YSc2Ga2N5 (Imm2)

This crystal was built from YSc2In2N5 (Imm2; itself made from ScN by substitution) by replacing In by Ga.

Our DFT code relaxed the cell in LDA, with our DFT code's soft PAW datasets, plane waves to 420 eV, Gaussian smearing of 0.02 eV. That geometry also served for the hybrid PBEsol0 (our DFT code). A copy was also relaxed with r2SCAN+rVV10+SOC (our DFT code).

Computing times, on virtual CPUs of a shared Intel Xeon (Granite Rapids) server
Method | k-points | One run
LDA (our DFT code) | 7×7×7 | 1.7 min on 1 CPU
r2SCAN+rVV10+SOC (our DFT code) | 7×7×7 | 1.8 min on 8 CPUs
PBEsol0 (our DFT code) | 4×4×4 | 2 min on 2 CPUs
One run is the wall time to compute the 10-atom cell from scratch, at fixed geometry with those k-points, plus any analysis of its bands, orbitals and charges, which differs between methods.

A machine-learned potential finds that this structure, once disturbed, distorts and gains at least 18 meV per atom.

Property | LDA | PBEsol0 | r2SCAN+rVV10+SOC
Band gap (eV) | 0.72 | 2.56 | 1.23
Formation energy (eV/atom) | −1.323 | n/a | −1.288
Volume per atom (Å³) | 10.98 | n/a | 11.34
Harmonic-mean electron mass (m_e) | 0.293 | n/a | 0.355
Harmonic-mean hole mass (m_e) | 0.51 | n/a | 0.44
Highest TO phonon at Γ (cm⁻¹) | 683 | n/a | n/a

In LDA the gap is indirect; the valence edge is mainly N p; the conduction edge is mainly Sc d and Y d. In ABINIT, LDA gives a harmonic-mean hole mass of 0.44 m_e.

At 0 K, LDA finds it unstable, with imaginary vibration at the zone centre (down to 141i cm⁻¹).

data_YSc2Ga2N5
_symmetry_space_group_name_H-M 'Imm2'
_symmetry_Int_Tables_number 44
_cell_length_a 3.12
_cell_length_b 4.524
_cell_length_c 15.553
_cell_angle_alpha 90
_cell_angle_beta 90
_cell_angle_gamma 90
loop_
_atom_site_label
_atom_site_fract_x
_atom_site_fract_y
_atom_site_fract_z
N1 0.5 0 0.4993
N2 0.5 0 0.1029
N3 0 0.5 0.1924
N4 0.5 0 0.3004
N5 0 0.5 0.4119
Sc1 0 0 0.5964
Sc2 0 0 0.4036
Y1 0 0 0.7979
Ga1 0 0 0.9997
Ga2 0 0 0.1956